Relaxed structures: CoNi3AgCd3

In CoNi3AgCd3, every Ni atom was replaced by Pd, Pt or Au. Each began in the structure of CoNi3AgCd3, and the atoms and the lattice relaxed within its symmetry.

CoPt3AgCd3 (P4mm), held on the lattice of CoNi3AgCd3, spin-polarized, relaxed in PBE (VASP):
{"group": "P4mm", "cell": {"a": 4.182, "c": 7.084}, "sites": [["Ag", "1a", 0, 0, 0.4937], ["Cd", "1b", 0.5, 0.5, 0.0045], ["Cd", "2c", 0, 0.5, 0.7512], ["Co", "1a", 0, 0, 0.0231], ["Pt", "1b", 0.5, 0.5, 0.4952], ["Pt", "2c", 0, 0.5, 0.2405]]}
